Crystal record: PtZnF4 (I-4)

PtZnF4 was modelled from PdZnF4 (I-4) by replacing Pd by Pt.

Method
We optimised the atoms and lattice with plane-wave PBEsol in our DFT code, keeping the symmetry. We then ran the hybrid HSE06 (VASP) and PBEsol+SOC (VASP) on the result. For comparison we relaxed it with LDA (Quantum ESPRESSO).

Computing times, on virtual CPUs of a shared AMD EPYC server
Method | k-points | One run
PBEsol (our DFT code) | 7×7×7 | 22 s on 1 CPU
PBEsol+SOC (VASP) | 7×7×7 | not given
LDA (Quantum ESPRESSO) | 7×7×7 | not given
HSE06 (VASP) | 5×5×5 | not given
RPA@r2SCAN (VASP) | n/a | not given
HSE06+BSE (VASP) | 7×7×7 | not given
One run is the wall time to compute the 6-atom cell from scratch, at fixed geometry with those k-points, plus any analysis of its bands, orbitals and charges, which differs between methods. Semilocal runs correct the energies, forces and stresses of HSE06 (VASP) for a coarse k-mesh, and a single run's time leaves them out. The time of a method with +BSE in its name includes its semilocal bands and screening, but not the run whose gap it borrows. The RPA's time for a cell covers about twenty starts of its program, on the primitive cell and several k-meshes, which count as one run.

The cell's proportions changed by 39% as it relaxed. The HSE06 k-mesh is coarse, which can put its gap about 0.1 eV off.

Properties
Property | Method and value
Band gap (eV) | PBEsol gives 0.42, HSE06 gives 2.27, PBEsol+SOC gives 0.31, LDA gives 0.00
Formation energy (eV/atom) | PBEsol gives −1.487, LDA gives −1.649
Volume per atom (Å³) | PBEsol gives 13.59, LDA gives 12.17
Harmonic-mean electron mass (m_e) | PBEsol gives 1.878
Highest TO phonon at Γ (cm⁻¹) | PBEsol gives 594

In PBEsol the gap is indirect; the valence edge is mainly Pt d. In GPAW, PBEsol gives a band gap of 0.33 eV. LDA in the program GPAW has no result, as it relaxes the parent to another structure. Local-orbital LDA in the program SIESTA has no result, as it relaxes the parent to another structure. Excitons were added by the Bethe-Salpeter equation (HSE06+BSE, in VASP), on r2SCAN bands moved rigidly to the gap of HSE06. In tests, such excitons' binding energies lay 10 to 90% above those of published calculations. The ions are held still. In a polar crystal their screening weakens the real binding, at times severalfold if it is well under 1 eV. In HSE06+BSE, the lowest direct exciton's binding energy is 2.59 eV. The binding energy counts from the smallest direct gap, and that exciton is dark or weak.

Stability
At 0 K, PBEsol finds it unstable against strain, though PBEsol in the program GPAW finds no imaginary vibration at the zone centre. The RPA's numerical error is about 5 meV per atom in a crystal with a clear gap and 15 in one without, or at times three times that, so it doesn't resolve smaller differences. In RPA@r2SCAN (VASP), at the PBEsol geometry and so with some strain energy, this crystal's formation energy from the elements is −1.666 eV/atom.

Structure
The crystal is tetragonal (I-4). Its primitive cell in extended XYZ format, in Å:
6
Lattice="3.4804 -3.4804 -1.6829 -3.4804 3.4804 -1.6829 3.4804 3.4804 1.6829" pbc="T T T"
F 1.575 0.549 -0.939
F -0.549 1.575 -2.427
F 1.905 2.931 0.744
F 4.03 1.905 -0.744
Zn 0 0 0
Pt 3.48 0 -0.841

Zn has 4 F at 1.91 Å; Pt has 4 F at 1.99 Å.